Monoclinic ZrSn2GeO8 from first principles

ZrSn2GeO8 was built from Sn3GeO8 (P2/m; itself made from SnO2 by substitution) by replacing 33.3% of the Sn by Zr in an ordered pattern.

Method
VASP relaxed the cell in PBEsol, with PBE PAW potentials (O, Ge_d, Zr_sv, Sn_d), a 520 eV cutoff, Gaussian smearing of 0.02 eV. That geometry also served for the hybrid HSE06 (VASP). A copy was also relaxed with the machine-learned potential SevenNet-l3i5.

Computing times, on virtual CPUs of a shared server
Method | k-points | One run
PBEsol (VASP) | 6×9×3 | 3.1 min on 2 CPUs
rSCAN (VASP) | 6×9×3 | 2.6 min on 4 CPUs
HSE06 (VASP) | 3×5×2 | 6.3 min on 8 CPUs
SevenNet-l3i5 | n/a | 1.2 s on 1 CPU
One run is the wall time to compute the 12-atom cell from scratch, at fixed geometry with those k-points, plus any analysis of its bands, orbitals and charges, which differs between methods.

Properties
Band gap (eV): PBEsol gives 1.40, HSE06 gives 3.16
Formation energy (eV/atom): PBEsol gives −2.168, SevenNet-l3i5 gives −2.010
Volume per atom (Å³): PBEsol gives 11.66, SevenNet-l3i5 gives 12.07
Bulk modulus (GPa): SevenNet-l3i5 gives 185
Harmonic-mean electron mass (m_e): PBEsol gives 0.271
Harmonic-mean hole mass (m_e): PBEsol gives 1.58

In PBEsol the gap is direct; the valence edge is mainly O p. The force field rigid-ion Morse disagrees on the bulk modulus, giving 240 GPa.

Stability
At 0 K, SevenNet-l3i5 finds no imaginary vibration in a supercell of 48 atoms. Its PBEsol energy of mixing from Sn3GeO8 and Zr3GeO8 in the P2/m structure is +4 meV/atom.

Structure
Monoclinic, Pm (No. 6), with a = 4.706 Å, b = 3.148 Å, c = 9.447 Å, β = 90.8°
O 1b (0.184, 1/2, 0.914), 1b (0.805, 1/2, 0.597), 1a (0.719, 0, 0.861), 1a (0.308, 0, 0.659), 1b (0.196, 1/2, 0.398), 1b (0.817, 1/2, 0.091), 1a (0.688, 0, 0.341), 1a (0.287, 0, 0.141)
Ge 1a (0.998, 0, 0.002)
Zr 1b (0.502, 1/2, 0.761)
Sn 1b (0.496, 1/2, 0.239), 1a (0.000, 0, 0.497)